Relaxed structures: CsHClF

In CsHClF, one Cl atom in 8 was replaced by O, S or Se. All runs used one cell of 32 atoms, in which the atoms and the lattice relaxed.

CsHClF (Ima2), relaxed in PBEsol:
{"group": "Ima2", "cell": {"a": 8.366, "b": 6.862, "c": 6.771}, "sites": [["Cl", "4b", 0.25, 0.6231, 0.0997], ["Cs", "4a", 0, 0, 0.2195], ["F", "4b", 0.25, 0.1587, 0.8941], ["H", "4b", 0.25, 0.055, 0.7867]]}

O substituting for Cl in CsHClF (Ima2), 1 in 8, spin-polarized, relaxed in PBEsol:
32
Lattice="6.5732 -6.81 0 6.7011 6.9383 0 6.6372 0.0642 8.4148" pbc="T T T"
Cl 5.563 -4.137 0.04
H 6.779 -2.856 0.03
F 7.474 -2.118 0.005
H 3.517 -0.276 0.042
Cl 2.26 0.944 0.017
F 4.26 -0.974 0.065
Cs 12.901 0.168 1.994
Cs 9.651 3.721 2.031
Cs 6.374 0.174 2.192
Cs 9.856 -3.603 2.299
F 10.928 -5.632 4.207
Cl 12.568 -2.352 4.207
Cl 8.974 -0.902 4.207
H 3.759 -0.241 4.207
H 10.16 0.42 4.207
F 10.868 1.147 4.207
F 7.736 2.308 4.207
F 13.971 2.345 4.207
H 7.066 3.071 4.207
H 13.31 3.091 4.207
Cl 12.157 4.518 4.207
O 10.018 5.768 4.207
Cs 9.856 -3.603 6.116
Cs 6.374 0.174 6.222
Cs 12.901 0.168 6.421
Cs 9.651 3.721 6.384
F 17.534 -0.845 8.35
H 16.791 -0.148 8.373
Cl 15.535 1.072 8.398
Cl 12.264 2.802 8.375
H 13.48 4.083 8.385
F 14.176 4.82 8.41

S substituting for Cl in CsHClF (Ima2), 1 in 8, spin-polarized, relaxed in PBEsol:
32
Lattice="6.3733 -6.9915 0 6.5338 7.1552 0 6.4536 0.0818 8.4155" pbc="T T T"
F 7.323 -2.239 0.049
Cl 2.348 0.869 0.018
Cl 5.503 -4.33 0.097
H 6.633 -2.99 0.069
F 10.671 -1.074 0.242
H 9.967 -0.343 0.153
Cs 9.495 -3.401 2.12
Cs 6.1 0.081 2.066
Cs 12.811 0.162 2.13
Cs 9.346 3.537 2.081
H 9.971 -6.384 4.208
F 10.565 -5.471 4.208
Cl 12.087 -2.434 4.208
Cl 8.642 -0.813 4.208
H 9.861 0.469 4.208
F 10.567 1.202 4.208
F 7.341 2.316 4.208
F 13.674 2.613 4.208
H 6.707 3.111 4.208
H 12.978 3.333 4.208
Cl 11.753 4.68 4.208
S 9.256 6.289 4.208
Cs 9.495 -3.401 6.296
Cs 6.1 0.081 6.35
Cs 12.811 0.162 6.286
Cs 9.346 3.537 6.335
F 10.671 -1.074 8.173
H 9.967 -0.343 8.263
Cl 12.037 2.825 8.319
H 13.167 4.165 8.346
Cl 15.255 1.032 8.398
F 13.857 4.916 8.366

Se substituting for Cl in CsHClF (Ima2), 1 in 8, spin-polarized, relaxed in PBEsol:
32
Lattice="6.4029 -7.0465 0 6.5416 7.1847 0 6.4723 0.0691 8.4439" pbc="T T T"
Cl 2.332 0.852 0.023
Cl 5.514 -4.387 0.059
H 6.65 -3.047 0.061
F 7.339 -2.296 0.056
H 9.973 -0.373 0.124
F 10.68 -1.102 0.209
Cs 9.519 -3.412 2.116
Cs 6.113 0.035 2.071
Cs 12.806 0.14 2.115
Cs 9.38 3.485 2.078
H 10.106 -6.282 4.222
F 10.681 -5.4 4.222
Cl 12.11 -2.437 4.222
Cl 8.657 -0.821 4.222
H 9.881 0.452 4.222
F 10.588 1.185 4.222
F 7.353 2.37 4.222
F 13.757 2.567 4.222
H 6.714 3.16 4.222
H 13.057 3.286 4.222
Cl 11.826 4.616 4.222
Se 9.298 6.324 4.222
Cs 9.519 -3.412 6.328
Cs 12.806 0.14 6.328
Cs 6.113 0.035 6.373
Cs 9.38 3.485 6.366
F 10.68 -1.102 8.234
H 9.973 -0.373 8.32
Cl 15.277 0.991 8.421
Cl 12.056 2.798 8.385
H 13.192 4.138 8.383
F 13.881 4.888 8.388
